Relaxed structures: Sc2PbZrO6

In Sc2PbZrO6, every Sc atom was replaced by Y or La. Each began in the structure of Sc2PbZrO6, and the atoms and the lattice relaxed within its symmetry.

Y2PbZrO6 (R32), held on the lattice of Sc2PbZrO6, relaxed in PBEsol (VASP):
{"group": "R32", "cell": {"a": 5.647, "c": 13.761}, "sites": [["O", "9d", 0, 0.4053, 0], ["O", "9e", 0, 0.6587, 0.5], ["Pb", "3a", 0, 0, 0], ["Y", "6c", 0, 0, 0.2465], ["Zr", "3b", 0, 0, 0.5]]}
